Relaxed structures: Ta2PdS6

In a sheet of Ta2PdS6, a fraction x of the Ta atoms was replaced by Nb. Every composition used one cell of 9 atoms with 2 of these sites, and the atoms and the in-plane lattice relaxed.

A sheet of Nb2PdS6, relaxed in PBEsol (VASP):
9
Lattice="9.1143 -0.0104 0 -0.5675 3.1762 0 0 0 16.6782" pbc="T T F"
S 1.41 0.252 6.508
S 4.296 0.768 7.073
S 6.641 2.825 7.052
Nb 2.344 2.058 7.897
Pd 0 0 8.339
Nb 6.203 1.108 8.782
S 1.906 0.34 9.627
S 4.251 2.398 9.606
S 7.136 2.914 10.17
